Relaxed structures: SnGeSi10

In SnGeSi10, a fraction x of the Sn atoms was replaced by Pb. Every composition used one cell of 24 atoms with 2 of these sites, and the atoms and the lattice relaxed.

SnGeSi10 (P1), relaxed in PBEsol (VASP):
24
Lattice="-7.8364 0.0001 0.0007 3.9175 -1.7975 7.626 -1.9592 8.5441 0.0002" pbc="T T T"
Si -7.836 2.682 0.628
Si -3.918 2.682 0.628
Ge -5.877 4.052 0.956
Ge -1.959 4.052 0.955
Si -5.877 -0.407 1.886
Si -1.959 -0.407 1.886
Si -3.918 0.884 2.18
Si 0 0.884 2.18
Si -5.878 5.087 3.113
Si -1.959 5.087 3.113
Si -3.919 6.375 3.475
Si 0 6.375 3.474
Si -3.919 1.6 4.412
Si -0.001 1.6 4.411
Sn -5.878 3.149 4.764
Sn -1.96 3.149 4.764
Si -3.919 7.155 5.739
Si -0.001 7.155 5.738
Si -3.919 -0.077 6.064
Si -0.001 -0.077 6.064
Si -1.96 4.119 7.104
Si 1.958 4.119 7.103
Si -3.919 5.412 7.35
Si -0.001 5.412 7.349

SnGeSi10 (P1), relaxed in PBE (CP2K):
24
Lattice="-7.8993 0 0.0007 3.949 -1.8114 7.6874 -1.9749 8.6154 0.0013" pbc="T T T"
Si -7.899 2.693 0.631
Si -3.95 2.693 0.631
Ge -5.925 4.089 0.964
Ge -1.975 4.089 0.964
Si -5.925 -0.412 1.902
Si -1.975 -0.412 1.902
Si -3.95 0.885 2.199
Si 0 0.885 2.198
Si -5.925 5.137 3.144
Si -1.975 5.137 3.144
Si -3.95 6.431 3.505
Si 0 6.431 3.504
Si -3.95 1.608 4.444
Si -0.001 1.608 4.444
Sn -5.925 3.173 4.804
Sn -1.975 3.172 4.803
Si -3.95 7.218 5.785
Si -0.001 7.218 5.785
Si -3.95 -0.079 6.109
Si -0.001 -0.079 6.108
Si -1.975 4.166 7.162
Si 1.974 4.166 7.161
Si -3.95 5.465 7.412
Si -0.001 5.465 7.411

SnPbGe2Si20 (P1), relaxed in PBE (CP2K):
24
Lattice="-7.9104 0.0001 0.0006 3.9546 -1.8146 7.6996 -1.9777 8.6348 0.0024" pbc="T T T"
Si -7.911 2.697 0.633
Si -3.955 2.703 0.631
Ge -5.934 4.096 0.972
Ge -1.976 4.099 0.959
Si -5.933 -0.411 1.899
Si -1.978 -0.405 1.907
Si -3.959 0.888 2.194
Si 0.004 0.885 2.202
Si -1.978 5.18 3.125
Si -5.933 5.148 3.152
Si -3.96 6.455 3.507
Si 0.004 6.454 3.507
Si -3.981 1.588 4.446
Si 0.025 1.591 4.449
Sn -5.933 3.18 4.812
Pb -1.979 3.184 4.812
Si -3.955 7.234 5.795
Si -0.002 7.224 5.8
Si -3.96 -0.088 6.121
Si 0.004 -0.086 6.121
Si -1.979 4.189 7.209
Si 1.978 4.174 7.17
Si -3.96 5.48 7.425
Si 0.003 5.477 7.433

PbGeSi10 (P1), relaxed in PBEsol (VASP) (doubtful: the k-mesh, or the interpolation on it, may be too coarse):
24
Lattice="-7.8537 0.0001 0.0009 3.9259 -1.8072 7.6611 -1.9635 8.5832 -0.0015" pbc="T T T"
Si -7.854 2.696 0.63
Si -3.927 2.696 0.629
Ge -5.891 4.069 0.958
Ge -1.964 4.069 0.958
Si -5.89 -0.397 1.889
Si -1.964 -0.397 1.889
Si -3.927 0.889 2.179
Si 0 0.889 2.179
Si -5.891 5.146 3.098
Si -1.964 5.146 3.097
Si -3.928 6.425 3.481
Si -0.001 6.425 3.481
Si -3.927 1.546 4.422
Si 0 1.546 4.421
Pb -5.89 3.174 4.787
Pb -1.963 3.173 4.786
Si -3.928 7.171 5.768
Si -0.001 7.17 5.767
Si -3.928 -0.099 6.101
Si -0.001 -0.099 6.101
Si -1.964 4.149 7.175
Si 1.962 4.149 7.174
Si -3.928 5.437 7.395
Si -0.001 5.437 7.394

PbGeSi10 (P1), relaxed in PBE (CP2K):
24
Lattice="-7.9208 0 0.0007 3.9597 -1.8178 7.7117 -1.9802 8.6565 0.0039" pbc="T T T"
Si -7.921 2.707 0.633
Si -3.96 2.707 0.633
Ge -5.941 4.108 0.967
Ge -1.98 4.108 0.967
Si -5.941 -0.403 1.904
Si -1.98 -0.403 1.903
Si -3.961 0.889 2.198
Si 0 0.889 2.198
Si -5.941 5.192 3.133
Si -1.98 5.192 3.132
Si -3.961 6.479 3.511
Si 0 6.479 3.51
Si -3.961 1.572 4.451
Si 0 1.572 4.451
Pb -5.941 3.193 4.821
Pb -1.981 3.193 4.821
Si -3.961 7.242 5.81
Si -0.001 7.242 5.81
Si -3.961 -0.094 6.133
Si -0.001 -0.094 6.133
Si -1.981 4.199 7.219
Si 1.98 4.199 7.218
Si -3.961 5.494 7.447
Si -0.001 5.494 7.447
